Crystal record: CaSc2ZrO6 (R-3)

This crystal was derived from CaLa2ZrO6 (R-3) by replacing La by Sc.

Our DFT code relaxed the cell in PBEsol, with our DFT code's soft PAW datasets, plane waves to 420 eV, Gaussian smearing of 0.1 eV. That geometry also served for the hybrid HSE06 (VASP). A copy was also relaxed with the machine-learned potential MACE-MPA-0.

Computing times, on virtual CPUs of a shared AMD EPYC server
Method | k-points | One run
PBEsol (our DFT code) | 7×7×7 | 15 s on 1 CPU
r2SCAN (our DFT code) | 7×7×7 | 37 s on 1 CPU
HSE06 (VASP) | 6×6×6 | not given
HISS (our DFT code) | 7×7×7 | 96 s on 16 CPUs
RPA@r2SCAN (VASP) | n/a | not given
MACE-MPA-0 | n/a | under 1 s on 1 CPU
One run is the wall time to compute the 10-atom cell from scratch, at fixed geometry with those k-points, plus any analysis of its bands, orbitals and charges, which differs between methods. HSE06 (VASP) takes its exact exchange from every second k-point along each axis. The RPA's time for a cell covers about twenty starts of its program, on the primitive cell and several k-meshes, which count as one run.

The crystal is trigonal (R-3). Its primitive cell in fractional coordinates:
a, b, c = 5.925, 5.925, 5.925 Å; α, β, γ = 55.67°, 55.67°, 55.67°
O 0.5763 0.8873 0.3116
O 0.4237 0.1127 0.6884
O 0.3116 0.5763 0.8873
O 0.6884 0.4237 0.1127
O 0.8873 0.3116 0.5763
O 0.1127 0.6884 0.4237
Ca 0 0 0
Zr 0.5 0.5 0.5
Sc 0.3018 0.3018 0.3018
Sc 0.6982 0.6982 0.6982

Ca has 6 O at 2.33 Å; Zr has 6 O at 2.10 Å; Sc has 6 O at 2.03 to 2.25 Å.

Property | Method and value
Band gap (eV) | PBEsol gives 4.18, HSE06 gives 5.92
Formation energy (eV/atom) | PBEsol gives −3.411, MACE-MPA-0 gives −3.467
Volume per atom (Å³) | PBEsol gives 13.23, MACE-MPA-0 gives 13.87
Bulk modulus (GPa) | PBEsol gives 140, MACE-MPA-0 gives 126
Harmonic-mean hole mass (m_e) | PBEsol gives 2.90
Shear modulus (GPa) | PBEsol gives 73, MACE-MPA-0 gives 66

In PBEsol the gap is indirect.

At 0 K, PBEsol finds no imaginary vibration at the zone centre. The RPA's numerical error is about 5 meV per atom in a crystal with a clear gap and 15 in one without, or at times three times that, so it doesn't resolve smaller differences. In RPA@r2SCAN (VASP), at the PBEsol geometry and so with some strain energy, this crystal's formation energy from the elements is −3.598 eV/atom.